Relaxed structures: CaYSi2

In CaYSi2, every Si atom was replaced by Ge or Sn. Each began in the structure of CaYSi2, and the atoms and the lattice relaxed within its symmetry.

CaYSi2 (Amm2), relaxed in PBEsol (our DFT code):
{"group": "Amm2", "cell": {"a": 3.81, "b": 4.331, "c": 10.571}, "sites": [["Ca", "2a", 0, 0, 0.0004], ["Si", "2a", 0, 0, 0.2835], ["Si", "2b", 0.5, 0, 0.429], ["Y", "2b", 0.5, 0, 0.719]]}

CaYSi2 (Amm2), relaxed in BEEF-vdW (VASP):
{"group": "Amm2", "cell": {"a": 3.837, "b": 4.382, "c": 10.657}, "sites": [["Ca", "2a", 0, 0, 0.0002], ["Si", "2a", 0, 0, 0.2834], ["Si", "2b", 0.5, 0, 0.4288], ["Y", "2b", 0.5, 0, 0.7194]]}

CaYSi2 (Amm2), relaxed in TPSS (VASP):
{"group": "Amm2", "cell": {"a": 3.839, "b": 4.37, "c": 10.669}, "sites": [["Ca", "2a", 0, 0, 0.0002], ["Si", "2a", 0, 0, 0.2836], ["Si", "2b", 0.5, 0, 0.4283], ["Y", "2b", 0.5, 0, 0.7197]]}

CaYGe2 (Amm2), relaxed in PBEsol (our DFT code):
{"group": "Amm2", "cell": {"a": 3.906, "b": 4.362, "c": 10.692}, "sites": [["Ca", "2a", 0, 0, 0.998], ["Ge", "2a", 0, 0, 0.2761], ["Ge", "2b", 0.5, 0, 0.4368], ["Y", "2b", 0.5, 0, 0.721]]}

CaYGe2 (Amm2), relaxed in BEEF-vdW (VASP):
{"group": "Amm2", "cell": {"a": 3.97, "b": 4.43, "c": 10.862}, "sites": [["Ca", "2a", 0, 0, 0.9973], ["Ge", "2a", 0, 0, 0.2748], ["Ge", "2b", 0.5, 0, 0.4377], ["Y", "2b", 0.5, 0, 0.7221]]}

CaYGe2 (Amm2), relaxed in TPSS (VASP):
{"group": "Amm2", "cell": {"a": 3.938, "b": 4.391, "c": 10.781}, "sites": [["Ca", "2a", 0, 0, 0.9978], ["Ge", "2a", 0, 0, 0.2759], ["Ge", "2b", 0.5, 0, 0.4369], ["Y", "2b", 0.5, 0, 0.7214]]}

CaYSn2 (Amm2), relaxed in PBEsol (our DFT code):
{"group": "Amm2", "cell": {"a": 4.234, "b": 4.597, "c": 11.371}, "sites": [["Ca", "2a", 0, 0, 0.994], ["Sn", "2a", 0, 0, 0.2672], ["Sn", "2b", 0.5, 0, 0.4462], ["Y", "2b", 0.5, 0, 0.7245]]}

CaYSn2 (Amm2), relaxed in BEEF-vdW (VASP):
{"group": "Amm2", "cell": {"a": 4.313, "b": 4.684, "c": 11.577}, "sites": [["Ca", "2a", 0, 0, 0.9925], ["Sn", "2a", 0, 0, 0.2656], ["Sn", "2b", 0.5, 0, 0.4475], ["Y", "2b", 0.5, 0, 0.7263]]}

CaYSn2 (Amm2), relaxed in TPSS (VASP):
{"group": "Amm2", "cell": {"a": 4.272, "b": 4.64, "c": 11.485}, "sites": [["Ca", "2a", 0, 0, 0.9937], ["Sn", "2a", 0, 0, 0.2668], ["Sn", "2b", 0.5, 0, 0.4463], ["Y", "2b", 0.5, 0, 0.7251]]}

CaYGe2 (Amm2), held on the lattice of CaYSi2, relaxed in r2SCAN (our DFT code):
{"group": "Amm2", "cell": {"a": 3.843, "b": 4.389, "c": 10.668}, "sites": [["Ca", "2a", 0, 0, 0.9982], ["Ge", "2a", 0, 0, 0.2763], ["Ge", "2b", 0.5, 0, 0.437], ["Y", "2b", 0.5, 0, 0.7204]]}

CaYGe2 (Amm2), held on the lattice of CaYSi2, relaxed in PBEsol (our DFT code):
{"group": "Amm2", "cell": {"a": 3.81, "b": 4.331, "c": 10.571}, "sites": [["Ca", "2a", 0, 0, 0.9984], ["Ge", "2a", 0, 0, 0.2761], ["Ge", "2b", 0.5, 0, 0.4375], ["Y", "2b", 0.5, 0, 0.72]]}

CaYGe2 (Amm2), held on the lattice of CaYSi2, relaxed in BEEF-vdW (VASP):
{"group": "Amm2", "cell": {"a": 3.837, "b": 4.382, "c": 10.657}, "sites": [["Ca", "2a", 0, 0, 0.9979], ["Ge", "2a", 0, 0, 0.2749], ["Ge", "2b", 0.5, 0, 0.4386], ["Y", "2b", 0.5, 0, 0.7206]]}

CaYGe2 (Amm2), held on the lattice of CaYSi2, relaxed in TPSS (VASP):
{"group": "Amm2", "cell": {"a": 3.839, "b": 4.37, "c": 10.669}, "sites": [["Ca", "2a", 0, 0, 0.9983], ["Ge", "2a", 0, 0, 0.2758], ["Ge", "2b", 0.5, 0, 0.4374], ["Y", "2b", 0.5, 0, 0.7204]]}
